Trigonal Lu3Cu3SeS5 from first principles

This crystal was derived from ScCuSe2 (P3m1) by replacing 83.3% of the Se by S in an ordered pattern, then replacing Sc by Lu.

The geometry is from HSE06 (our DFT code, 420 eV cutoff) under symmetry constraints. Values from r2SCAN (our DFT code) and the machine-learned potential PET-OMat-S follow a separate relaxation.

Computing times, on virtual CPUs of a shared Intel Xeon server
Method | k-points | One run
HSE06 (our DFT code) | 6×6×6 | 2.8 min on 12 CPUs
HSE06 (VASP) | 3×3×3 | not given
r2SCAN (our DFT code) | 6×6×6 | 3.3 min on 1 CPU
r2SCAN+D3(BJ) (our DFT code) | 6×6×6 | 3 min on 1 CPU
HISS (our DFT code) | 3×3×3 | 2.5 min on 2 CPUs
PET-OMat-S | n/a | under 1 s on 1 CPU
One run is the wall time to compute the 12-atom cell from scratch, at fixed geometry with those k-points, plus any analysis of its bands, orbitals and charges, which differs between methods. Semilocal runs correct the energies, forces and stresses of HSE06 (VASP) and HISS (our DFT code) for a coarse k-mesh, and a single run's time leaves them out.

The formation energy's elemental references include the S8 molecule.

Band gap (eV): HSE06 gives 2.49, r2SCAN gives 1.61
Formation energy (eV/atom): HSE06 gives −1.539, r2SCAN gives −1.547, PET-OMat-S gives −1.346
Volume per atom (Å³): HSE06 gives 20.40, r2SCAN gives 19.87, PET-OMat-S gives 20.08
Bulk modulus (GPa): PET-OMat-S gives 78
Harmonic-mean electron mass (m_e): HSE06 gives 0.762, r2SCAN gives 0.734
Harmonic-mean hole mass (m_e): HSE06 gives 0.95, r2SCAN gives 0.55

In HSE06 the gap is indirect; the valence edge is mainly Cu d and S p.

At 0 K, PET-OMat-S finds no imaginary vibration at the zone centre.

data_Lu3Cu3SeS5
_symmetry_space_group_name_H-M 'P31m'
_symmetry_Int_Tables_number 157
_cell_length_a 6.767
_cell_length_b 6.767
_cell_length_c 6.172
_cell_angle_alpha 90
_cell_angle_beta 90
_cell_angle_gamma 120
loop_
_atom_site_label
_atom_site_fract_x
_atom_site_fract_y
_atom_site_fract_z
Lu1 0 0.6645 0.3996
Cu1 0 0.3541 0.9928
S1 0 0.3332 0.6206
Se1 0 0 0.1191
S2 0.3333 0.6667 0.1381

Lu has 5 S at 2.62 to 2.77 and 1 Se at 2.85 Å; Cu has 3 S at 2.30 to 2.37 and 1 Se at 2.52 Å.